Relaxed structures: ScCoSi

Films of ScCoSi with (010) faces were cut to different thicknesses. Each has the bulk's composition, and bare surfaces. Indices refer to the conventional cell of the ordered crystal (Pnma). The in-plane lattice was held at the bulk's, and all atoms relaxed.

ScCoSi (Pnma), relaxed in LDA (GPAW):
{"group": "Pnma", "cell": {"a": 6.345, "b": 3.93, "c": 6.634}, "sites": [["Co", "4c", 0.1507, 0.25, 0.0606], ["Sc", "4c", 0.0103, 0.75, 0.3076], ["Si", "4c", 0.205, 0.75, 0.8885]]}

The (010) surface of ScCoSi (Pnma), 3.9 Å film, relaxed in LDA (GPAW):
12
Lattice="6.635 0 0 0 6.3441 0 0 0 14.9629" pbc="T T F"
Si 2.278 2.126 6.357
Si 1.039 5.298 6.357
Sc 5.534 2.991 6.502
Sc 4.418 6.163 6.502
Co 0.489 1.045 7.012
Co 2.829 4.217 7.012
Co 3.806 2.127 7.951
Co 6.146 5.299 7.951
Sc 2.217 0.181 8.461
Sc 1.101 3.353 8.461
Si 5.596 1.046 8.606
Si 4.357 4.218 8.606

The (010) surface of ScCoSi (Pnma), 5.9 Å film, relaxed in LDA (GPAW):
18
Lattice="6.635 0 0 0 6.3441 0 0 0 16.9258" pbc="T T F"
Si 2.61 1.955 6.421
Si 0.708 5.127 6.421
Sc 5.363 3.022 6.511
Sc 4.589 6.194 6.511
Co 0.549 1.006 6.632
Co 2.768 4.179 6.632
Sc 2.014 0.104 8.463
Si 5.947 1.244 8.463
Co 3.823 2.131 8.463
Sc 1.303 3.276 8.463
Si 4.006 4.416 8.463
Co 6.129 5.303 8.463
Co 0.549 1.006 10.293
Co 2.768 4.179 10.293
Sc 5.363 3.022 10.415
Sc 4.589 6.194 10.415
Si 2.61 1.955 10.504
Si 0.708 5.127 10.504

The (010) surface of ScCoSi (Pnma), 7.9 Å film, relaxed in LDA (GPAW):
24
Lattice="6.635 0 0 0 6.3441 0 0 0 18.8887" pbc="T T F"
Si 2.579 1.963 6.399
Si 0.739 5.135 6.399
Sc 5.37 3.042 6.52
Sc 4.582 6.214 6.52
Co 0.526 1.007 6.674
Co 2.791 4.179 6.674
Co 3.783 2.163 8.399
Co 6.169 5.335 8.399
Sc 2.031 0.091 8.452
Si 5.932 1.274 8.498
Sc 1.286 3.263 8.452
Si 4.021 4.446 8.498
Si 2.614 1.898 10.391
Sc 5.349 3.081 10.436
Si 0.703 5.07 10.391
Sc 4.604 6.253 10.436
Co 0.466 1.009 10.49
Co 2.852 4.181 10.49
Co 3.844 2.165 12.215
Co 6.109 5.337 12.215
Sc 2.053 0.13 12.368
Sc 1.265 3.302 12.368
Si 5.896 1.209 12.49
Si 4.056 4.381 12.49
